Relaxed structures: ScPd4Au

Films of ScPd4Au with (100) faces were cut to different thicknesses. Each has the bulk's composition, and bare surfaces. Indices refer to the conventional cell of the ordered crystal (Cmmm). On the tetragonal axes of the simpler crystal in which Sc and Au aren't told apart, (100) is of the type {110}. The in-plane lattice was held at the bulk's, and all atoms relaxed.

ScPd4Au (Cmmm), relaxed in PBEsol (Quantum ESPRESSO):
{"group": "Cmmm", "cell": {"a": 4.014, "b": 11.509, "c": 4.025}, "sites": [["Au", "2c", 0, 0.5, 0.5], ["Pd", "4i", 0, 0.335, 0], ["Pd", "4j", 0, 0.168, 0.5], ["Sc", "2a", 0, 0, 0]]}

The (100) surface of ScPd4Au (Cmmm), 4.0 Å film, relaxed in r2SCAN (VASP):
12
Lattice="11.6051 0 0 0 4.0665 0 0 0 15.0068" pbc="T T F"
Au 0 2.033 6.351
Pd 1.932 0 6.533
Pd 9.673 0 6.533
Pd 3.932 2.033 6.584
Pd 7.673 2.033 6.584
Sc 5.803 0 6.702
Sc 0 0 8.305
Pd 1.87 2.033 8.423
Pd 9.735 2.033 8.423
Pd 3.871 0 8.474
Pd 7.734 0 8.474
Au 5.803 2.033 8.656

The (100) surface of ScPd4Au (Cmmm), 4.0 Å film, relaxed in PBEsol (Quantum ESPRESSO):
12
Lattice="11.5094 0 0 0 4.0246 0 0 0 15.0068" pbc="T T F"
Au 0 2.012 6.403
Pd 1.912 0 6.553
Pd 9.598 0 6.553
Pd 3.882 2.012 6.578
Pd 7.628 2.012 6.578
Sc 5.755 0 6.667
Sc 0 0 8.339
Pd 1.873 2.012 8.429
Pd 9.636 2.012 8.429
Pd 3.843 0 8.454
Pd 7.666 0 8.454
Au 5.755 2.012 8.604

The (100) surface of ScPd4Au (Cmmm), 6.0 Å film, relaxed in r2SCAN (VASP):
18
Lattice="11.6051 0 0 0 4.0665 0 0 0 17.0135" pbc="T T F"
Sc 5.803 0 6.476
Au 0 2.033 6.479
Pd 3.939 2.033 6.529
Pd 7.666 2.033 6.529
Pd 1.933 0 6.572
Pd 9.672 0 6.572
Sc 0 0 8.507
Pd 3.919 0 8.507
Pd 7.686 0 8.507
Pd 1.976 2.033 8.507
Au 5.803 2.033 8.507
Pd 9.629 2.033 8.507
Pd 1.933 0 10.441
Pd 9.672 0 10.441
Sc 5.803 0 10.537
Au 0 2.033 10.534
Pd 3.939 2.033 10.484
Pd 7.666 2.033 10.484

The (100) surface of ScPd4Au (Cmmm), 6.0 Å film, relaxed in PBEsol (Quantum ESPRESSO):
18
Lattice="11.5094 0 0 0 4.0246 0 0 0 17.0135" pbc="T T F"
Sc 5.755 0 6.485
Au 0 2.012 6.499
Pd 1.92 0 6.59
Pd 9.589 0 6.59
Pd 3.894 2.012 6.552
Pd 7.615 2.012 6.552
Sc 0 0 8.507
Pd 3.886 0 8.507
Pd 7.624 0 8.507
Pd 1.956 2.012 8.507
Au 5.755 2.012 8.507
Pd 9.553 2.012 8.507
Pd 1.92 0 10.423
Pd 9.589 0 10.423
Sc 5.755 0 10.528
Au 0 2.012 10.515
Pd 3.894 2.012 10.462
Pd 7.615 2.012 10.462

The (100) surface of ScPd4Au (Cmmm), 8.0 Å film, relaxed in r2SCAN (VASP):
24
Lattice="11.6051 0 0 0 4.0665 0 0 0 19.0203" pbc="T T F"
Au 0 2.033 6.398
Pd 1.955 0 6.539
Sc 5.803 0 6.519
Pd 9.65 0 6.539
Pd 3.947 2.033 6.54
Pd 7.659 2.033 6.54
Sc 0 0 8.366
Pd 3.909 0 8.501
Pd 7.696 0 8.501
Pd 1.958 2.033 8.481
Pd 9.647 2.033 8.481
Au 5.803 2.033 8.568
Pd 1.893 0 10.519
Pd 9.712 0 10.519
Au 0 2.033 10.453
Pd 3.844 2.033 10.54
Pd 7.761 2.033 10.54
Sc 5.803 0 10.654
Sc 0 0 12.501
Pd 3.847 0 12.481
Pd 7.758 0 12.481
Pd 1.856 2.033 12.481
Pd 9.749 2.033 12.481
Au 5.803 2.033 12.623

The (100) surface of ScPd4Au (Cmmm), 8.0 Å film, relaxed in PBEsol (Quantum ESPRESSO):
24
Lattice="11.5094 0 0 0 4.0246 0 0 0 19.0203" pbc="T T F"
Au 0 2.012 6.441
Sc 5.755 0 6.536
Pd 1.942 0 6.568
Pd 9.567 0 6.568
Pd 3.898 2.012 6.573
Pd 7.612 2.012 6.573
Sc 0 0 8.385
Pd 3.872 0 8.512
Pd 7.637 0 8.512
Pd 1.938 2.012 8.495
Pd 9.571 2.012 8.495
Au 5.755 2.012 8.563
Pd 1.883 0 10.508
Pd 9.627 0 10.508
Au 0 2.012 10.457
Pd 3.816 2.012 10.526
Pd 7.693 2.012 10.526
Sc 5.755 0 10.635
Pd 1.857 2.012 12.448
Pd 9.652 2.012 12.448
Sc 0 0 12.484
Pd 3.812 0 12.453
Pd 7.697 0 12.453
Au 5.755 2.012 12.579
